Relaxed structures: La8CoCu2

In La8CoCu2, one Cu atom in 6 was replaced by Ni or Cd. All runs used one cell of 33 atoms, in which the atoms and the lattice relaxed.

La8CoCu2 (C2/m), relaxed in r2SCAN:
{"group": "C2/m", "cell": {"a": 19.204, "b": 3.973, "c": 8.947, "beta": 91.83}, "sites": [["Co", "2a", 0, 0, 0], ["Cu", "4i", 0.1591, 0.5, 0.7257], ["La", "4i", 0.0006, 0.5, 0.8004], ["La", "4i", 0.093, 0, 0.4962], ["La", "4i", 0.1528, 0, 0.9942], ["La", "4i", 0.2354, 0.5, 0.3312]]}

La8CoCu2 (C2/m), relaxed in PBEsol:
{"group": "C2/m", "cell": {"a": 18.393, "b": 3.835, "c": 8.953, "beta": 93.83}, "sites": [["Co", "2a", 0, 0, 0], ["Cu", "4i", 0.1648, 0.5, 0.7329], ["La", "4i", 0.0046, 0.5, 0.2031], ["La", "4i", 0.0923, 0, 0.5097], ["La", "4i", 0.1568, 0, 0.9905], ["La", "4i", 0.224, 0.5, 0.3359]]}

La8CoCu2 (C2/m), relaxed in HSE06:
{"group": "C2/m", "cell": {"a": 19.458, "b": 4.016, "c": 8.978, "beta": 91.16}, "sites": [["Co", "2a", 0, 0, 0], ["Cu", "4i", 0.1572, 0.5, 0.7257], ["La", "4i", 0.0029, 0.5, 0.8011], ["La", "4i", 0.0937, 0, 0.4892], ["La", "4i", 0.149, 0, 0.0012], ["La", "4i", 0.238, 0.5, 0.3297]]}

La8CoCu2 (C2/m), relaxed in HSE12:
{"group": "C2/m", "cell": {"a": 19.657, "b": 4.037, "c": 8.917, "beta": 90.78}, "sites": [["Co", "2a", 0, 0, 0], ["Cu", "4i", 0.1565, 0.5, 0.7243], ["La", "4i", 0.0041, 0.5, 0.8012], ["La", "4i", 0.0945, 0, 0.4853], ["La", "4i", 0.1478, 0, 0.0039], ["La", "4i", 0.2395, 0.5, 0.3288]]}

Ni substituting for Cu in La8CoCu2 (C2/m), 1 in 6, relaxed in r2SCAN:
33
Lattice="0.4289 0 -8.8524 -9.6476 -5.9576 -0.1159 -9.6476 5.9576 -0.1159" pbc="T T T"
Co -9.166 -1.99 -8.861
La -2.558 0 -8.872
Co -9.166 1.99 -8.861
La -12.147 -1.931 -8.841
La -12.147 1.931 -8.841
La -9.32 -4.112 -7.231
La -9.32 4.112 -7.231
La -9.256 0 -7.145
Cu -12.428 -4.028 -6.571
Ni -12.457 0 -6.566
Cu -12.428 4.028 -6.571
La -14.48 -1.925 -6.109
La -14.48 1.925 -6.109
La -4.825 0 -5.991
La -11.272 -1.906 -4.711
La -11.272 1.906 -4.711
La -7.595 -1.998 -4.63
La -7.595 1.998 -4.63
La -17.318 0 -4.478
La -1.61 0 -4.272
La -14.034 0 -3.101
La -4.359 -1.988 -2.987
La -4.359 1.988 -2.987
Cu -6.442 -3.911 -2.489
Cu -6.43 0 -2.535
Cu -6.442 3.911 -2.489
La -9.601 -3.803 -1.903
La -9.601 3.803 -1.903
La -9.519 0 -1.819
La -16.414 0 -0.312
Co -0.083 0 -0.205
La -6.655 -1.975 -0.117
La -6.655 1.975 -0.117

Ni substituting for Cu in La8CoCu2 (C2/m), 1 in 6, relaxed in PBEsol:
33
Lattice="0.5608 0 -8.8964 -9.2095 -5.7501 0.0486 -9.2095 5.7501 0.0486" pbc="T T T"
Co -8.631 -1.912 -8.821
La -2.357 0 -8.808
Co -8.631 1.912 -8.821
La -11.548 -1.866 -8.655
La -11.548 1.866 -8.655
La -8.678 -3.891 -7.062
La -8.678 3.891 -7.062
La -8.663 0 -7.021
Cu -2.632 -1.877 -6.491
Ni -11.873 0 -6.452
Cu -2.632 1.877 -6.491
La -4.714 0 -5.876
La -13.897 -1.861 -5.843
La -13.897 1.861 -5.843
La -10.642 -1.855 -4.59
La -10.642 1.855 -4.59
La -1.416 0 -4.471
La -7.219 -1.92 -4.353
La -7.219 1.92 -4.353
La -16.463 0 -4.195
La -3.915 -1.924 -2.96
La -3.915 1.924 -2.96
La -13.132 0 -2.925
Cu -6.005 0 -2.361
Cu -6.013 -3.811 -2.339
Cu -6.013 3.811 -2.339
La -9.2 -3.768 -1.768
La -9.2 3.768 -1.768
La -9.175 0 -1.742
Co -0.038 0 -0.059
La -6.31 -1.905 -0.045
La -15.544 0 -0.017
La -6.31 1.905 -0.045

Ni substituting for Cu in La8CoCu2 (C2/m), 1 in 6, relaxed in HSE06:
33
Lattice="0.3593 0 -8.9166 -9.7574 -6.0085 -0.1978 -9.7574 6.0085 -0.1978" pbc="T T T"
Co -9.38 -2.005 -9.056
La -12.297 -1.944 -9.097
La -12.297 1.944 -9.097
Co -9.38 2.005 -9.056
La -6.476 -2 -9.023
La -6.476 2 -9.023
La -9.534 -4.096 -7.361
La -9.534 4.096 -7.361
La -9.542 0 -7.298
Cu -12.571 -4.048 -6.729
Ni -12.566 0 -6.684
Cu -12.571 4.048 -6.729
La -14.596 -1.936 -6.288
La -14.596 1.936 -6.288
La -4.871 0 -6.087
La -7.71 -2.017 -4.789
La -17.522 0 -4.815
La -7.71 2.017 -4.789
La -11.443 -1.929 -4.724
La -11.443 1.929 -4.724
La -1.668 0 -4.319
La -14.296 0 -3.226
La -4.505 -2.006 -3.029
La -4.505 2.006 -3.029
Cu -6.597 -3.962 -2.564
Cu -6.579 0 -2.608
Cu -6.597 3.962 -2.564
La -9.661 -3.909 -1.992
La -9.661 3.909 -1.992
La -9.602 0 -1.931
La -16.628 0 -0.362
La -2.921 0 -0.091
Co -0.037 0 -0.102

Ni substituting for Cu in La8CoCu2 (C2/m), 1 in 6, relaxed in HSE12:
33
Lattice="0.3302 0 -8.8531 -9.8712 -6.0356 -0.2342 -9.8712 6.0356 -0.2342" pbc="T T T"
La -12.445 -1.952 -9.109
La -12.445 1.952 -9.109
Co -9.521 -2.016 -9.019
La -6.609 -2.012 -8.96
Co -9.521 2.016 -9.019
La -6.609 2.012 -8.96
La -9.696 -4.117 -7.349
La -9.701 0 -7.279
La -9.696 4.117 -7.349
Cu -12.729 -4.067 -6.722
Ni -12.713 0 -6.655
Cu -12.729 4.067 -6.722
La -14.753 -1.943 -6.309
La -14.753 1.943 -6.309
La -4.917 0 -6.077
La -17.729 0 -4.874
La -7.787 -2.031 -4.836
La -7.787 2.031 -4.836
La -11.617 -1.935 -4.708
La -11.617 1.935 -4.708
La -1.732 0 -4.25
La -14.513 0 -3.245
La -4.602 -2.016 -3.012
La -4.602 2.016 -3.012
Cu -6.699 -3.977 -2.58
Cu -6.68 0 -2.634
Cu -6.699 3.977 -2.58
La -9.762 -3.92 -2.019
La -9.762 3.92 -2.019
La -9.69 0 -1.942
La -16.856 0 -0.4
La -2.922 0 -0.129
Co -0.039 0 -0.117

Cd substituting for Cu in La8CoCu2 (C2/m), 1 in 6, relaxed in r2SCAN:
33
Lattice="0.4404 0 -8.8169 -9.6382 -6.0784 -0.1047 -9.6382 6.0784 -0.1047" pbc="T T T"
La -15.795 0 -8.969
Co -18.687 0 -8.709
La -2.395 0 -8.739
La -9.226 0 -7.234
La -9.269 -3.808 -7.116
La -9.269 3.808 -7.116
Cu -12.401 -4.02 -6.553
Cu -12.401 4.02 -6.553
Cd -12.446 0 -6.494
La -14.595 -2.246 -6.088
La -14.595 2.246 -6.088
La -4.863 0 -5.946
La -17.246 0 -4.847
La -1.578 0 -4.586
La -7.667 -2.03 -4.358
La -7.667 2.03 -4.358
La -11.228 -2.169 -4.287
La -11.228 2.169 -4.287
La -13.983 0 -3.151
La -4.427 -2.04 -2.959
La -4.427 2.04 -2.959
Cu -16.06 -1.896 -2.62
Cu -16.06 1.896 -2.62
Cu -6.439 0 -2.435
La -9.596 0 -1.91
La -9.463 -4.295 -1.815
La -9.463 4.295 -1.815
Co -9.667 -2.057 -0.304
Co -9.667 2.057 -0.304
La -12.543 -2.137 -0.205
La -6.736 -2.059 -0.196
La -12.543 2.137 -0.205
La -6.736 2.059 -0.196

Cd substituting for Cu in La8CoCu2 (C2/m), 1 in 6, relaxed in PBEsol:
33
Lattice="0.5821 0 -8.9536 -9.2359 -5.7833 0.0686 -9.2359 5.7833 0.0686" pbc="T T T"
La -2.274 0 -8.816
Co -17.827 0 -8.715
La -8.609 0 -7.096
La -8.693 -3.76 -7.028
La -8.693 3.76 -7.028
Cu -11.882 -3.797 -6.492
Cd -11.891 0 -6.498
Cu -11.882 3.797 -6.492
La -4.736 0 -5.905
La -14.106 -2.083 -5.826
La -14.106 2.083 -5.826
La -1.433 0 -4.64
La -10.638 -2.032 -4.348
La -7.281 -1.929 -4.256
La -16.494 0 -4.338
La -7.281 1.929 -4.256
La -10.638 2.032 -4.348
La -3.975 -1.932 -2.99
La -13.155 0 -2.968
La -3.975 1.932 -2.99
Cu -15.261 -1.864 -2.284
Cu -6.043 0 -2.321
Cu -15.261 1.864 -2.284
La -9.148 -3.957 -1.707
La -9.201 0 -1.738
La -9.148 3.957 -1.707
La -6.317 -1.952 -0.071
La -6.317 1.952 -0.071
La -12.074 -2.029 0.028
Co -9.209 -1.943 0.023
Co -9.209 1.943 0.023
La -12.074 2.029 0.028
La -15.513 0 0.056

Cd substituting for Cu in La8CoCu2 (C2/m), 1 in 6, relaxed in HSE06:
33
Lattice="0.3784 0 -8.9313 -9.7732 -6.1003 -0.1806 -9.7732 6.1003 -0.1806" pbc="T T T"
La -16.243 0 -9.17
Co -19.107 0 -9.142
La -2.494 0 -8.972
La -9.437 0 -7.39
La -9.498 -3.931 -7.308
La -9.498 3.931 -7.308
Cu -12.575 -4.053 -6.732
Cd -12.624 0 -6.696
Cu -12.575 4.053 -6.732
La -14.768 -2.211 -6.274
La -14.768 2.211 -6.274
La -4.887 0 -6.066
La -17.529 0 -5
La -7.79 -2.022 -4.613
La -7.79 2.022 -4.613
La -1.648 0 -4.506
La -11.43 -2.136 -4.442
La -11.43 2.136 -4.442
La -14.275 0 -3.258
La -4.561 -2.038 -3.026
La -4.561 2.038 -3.026
Cu -6.581 -4.143 -2.589
Cu -6.581 4.143 -2.589
Cu -6.6 0 -2.538
La -9.656 0 -1.986
La -9.592 -4.21 -1.927
La -9.592 4.21 -1.927
La -12.626 -2.119 -0.335
Co -9.762 -2.051 -0.281
La -12.626 2.119 -0.335
Co -9.762 2.051 -0.281
La -6.873 -2.041 -0.165
La -6.873 2.041 -0.165

Cd substituting for Cu in La8CoCu2 (C2/m), 1 in 6, relaxed in HSE12:
33
Lattice="0.3456 0 -8.8693 -9.8818 -6.134 -0.2211 -9.8818 6.134 -0.2211" pbc="T T T"
Co -19.365 0 -9.14
La -16.516 0 -9.149
La -9.589 0 -7.392
La -9.656 -3.938 -7.303
La -9.656 3.938 -7.303
Cu -12.732 -4.071 -6.734
Cd -12.766 0 -6.678
Cu -12.732 4.071 -6.734
La -14.919 -2.209 -6.313
La -14.919 2.209 -6.313
La -4.926 0 -6.057
La -17.73 0 -5.085
La -7.872 -2.029 -4.642
La -7.872 2.029 -4.642
La -1.697 0 -4.471
La -11.604 -2.148 -4.414
La -11.604 2.148 -4.414
La -14.488 0 -3.279
La -4.652 -2.049 -3.016
La -4.652 2.049 -3.016
Cu -6.681 -4.16 -2.61
Cu -6.681 4.16 -2.61
Cu -6.686 0 -2.549
La -9.689 -4.238 -1.956
La -9.741 0 -2.024
La -9.689 4.238 -1.956
La -12.735 -2.121 -0.403
La -12.735 2.121 -0.403
Co -9.868 -2.062 -0.337
Co -9.868 2.062 -0.337
La -6.97 -2.052 -0.165
La -6.97 2.052 -0.165
La -2.882 0 -0.081
